Relaxed structures: NaNiO2

Biaxial strain was applied to NaNiO2 in the (001) plane. Positive strain is tensile. The atoms and the rest of the lattice relaxed, so that the only stress is the imposed one.

NaNiO2 (C2/m), -1.2% biaxial strain in the (001) plane, spin-polarized, relaxed in r2SCAN (VASP):
{"group": "C2/m", "cell": {"a": 5.261, "b": 2.794, "c": 5.561, "beta": 110.3}, "sites": [["Na", "2d", 0, 0.5, 0.5], ["Ni", "2a", 0, 0, 0], ["O", "4i", 0.2153, 0.5, 0.1979]]}

NaNiO2 (C2/m), -1.2% biaxial strain in the (001) plane, spin-polarized, relaxed in PBEsol (VASP):
{"group": "C2/m", "cell": {"a": 5.273, "b": 2.806, "c": 5.545, "beta": 110.12}, "sites": [["Na", "2d", 0, 0.5, 0.5], ["Ni", "2a", 0, 0, 0], ["O", "4i", 0.2152, 0.5, 0.1941]]}

NaNiO2 (C2/m), -2.4% biaxial strain in the (001) plane, spin-polarized, relaxed in r2SCAN (VASP):
{"group": "C2/m", "cell": {"a": 5.197, "b": 2.761, "c": 5.588, "beta": 109.8}, "sites": [["Na", "2d", 0, 0.5, 0.5], ["Ni", "2a", 0, 0, 0], ["O", "4i", 0.216, 0.5, 0.1987]]}

NaNiO2 (C2/m), -2.4% biaxial strain in the (001) plane, spin-polarized, relaxed in PBEsol (VASP):
{"group": "C2/m", "cell": {"a": 5.209, "b": 2.772, "c": 5.574, "beta": 109.6}, "sites": [["Na", "2d", 0, 0.5, 0.5], ["Ni", "2a", 0, 0, 0], ["O", "4i", 0.2161, 0.5, 0.1951]]}

NaNiO2 (C2/m), -3.6% biaxial strain in the (001) plane, spin-polarized, relaxed in r2SCAN (VASP):
{"group": "C2/m", "cell": {"a": 5.133, "b": 2.727, "c": 5.617, "beta": 109.32}, "sites": [["Na", "2d", 0, 0.5, 0.5], ["Ni", "2a", 0, 0, 0], ["O", "4i", 0.2167, 0.5, 0.1996]]}

NaNiO2 (C2/m), -3.6% biaxial strain in the (001) plane, spin-polarized, relaxed in PBEsol (VASP):
{"group": "C2/m", "cell": {"a": 5.145, "b": 2.738, "c": 5.604, "beta": 109.08}, "sites": [["Na", "2d", 0, 0.5, 0.5], ["Ni", "2a", 0, 0, 0], ["O", "4i", 0.217, 0.5, 0.1962]]}

NaNiO2 (C2/m), -3.6% biaxial strain in the (001) plane, other dimensions held, spin-polarized, relaxed in r2SCAN (VASP):
{"group": "C2/m", "cell": {"a": 5.133, "b": 2.727, "c": 5.513, "beta": 110.15}, "sites": [["Na", "2d", 0, 0.5, 0.5], ["Ni", "2a", 0, 0, 0], ["O", "4i", 0.2189, 0.5, 0.2018]]}

NaNiO2 (C2/m), -3.6% biaxial strain in the (001) plane, other dimensions held, spin-polarized, relaxed in PBEsol (VASP):
{"group": "C2/m", "cell": {"a": 5.145, "b": 2.738, "c": 5.49, "beta": 109.89}, "sites": [["Na", "2d", 0, 0.5, 0.5], ["Ni", "2a", 0, 0, 0], ["O", "4i", 0.2191, 0.5, 0.1986]]}
